Computed properties of InGa4P3NSb (Cm)

InGa4P3NSb was derived from InGa4P4Sb (Imm2; itself made from GaP by substitution) by replacing 25% of the P by N in an ordered pattern.

How was it computed?
We optimised the atoms and lattice with plane-wave r2SCAN in VASP, keeping the symmetry. For comparison we relaxed it with PBEsol (VASP) and the machine-learned potential PET-OMat-S.

Computing times, on virtual CPUs of a shared Intel Xeon server
Method | k-points | One run
r2SCAN (VASP) | 8×8×8 | 4.4 min on 12 CPUs
PBEsol (VASP) | 8×8×8 | 2.8 min on 8 CPUs
HSE06 (VASP) | 5×5×5 | 2.3 h on 16 CPUs
PET-OMat-S | n/a | under 1 s on 1 CPU
One run is the wall time to compute the 10-atom cell from scratch, at fixed geometry with those k-points, plus any analysis of its bands, orbitals and charges, which differs between methods.

The formation energy's elemental references include orthorhombic P. The density of states is a broadened average over interpolated bands, and can be 20% or more from the value at the Fermi level itself.

What does the calculation predict?
Property | r2SCAN | PBEsol | PET-OMat-S
Formation energy (eV/atom) | −0.276 | −0.191 | −0.192
Volume per atom (Å³) | 20.50 | 20.27 | 21.08
Bulk modulus (GPa) | n/a | n/a | 70
Density of states within 0.4 eV of E_F (states/eV per atom) | 0.11 | 0.12 | n/a

It has no band gap in r2SCAN.

What is known of its stability?
At 0 K, PET-OMat-S finds no imaginary vibration in a supercell of 80 atoms.

Where are the atoms?
The crystal is monoclinic (Cm). Its primitive cell in POSCAR format:
InGa4P3NSb
1.0
0 -3.791 0
-0.0229 0 5.4862
-9.8675 1.8955 2.784
N P Ga In Sb
1 3 4 1 1
Direct
0.8855 0.8612 0.771
0.3038 0.4436 0.6076
0.7102 0.0337 0.4204
0.1067 0.6389 0.2133
0.3844 0.6857 0.7688
0.8106 0.1772 0.6213
0.204 0.7884 0.4079
0.6151 0.3821 0.2302
0.9845 0.9404 0.969
0.4952 0.2988 0.9904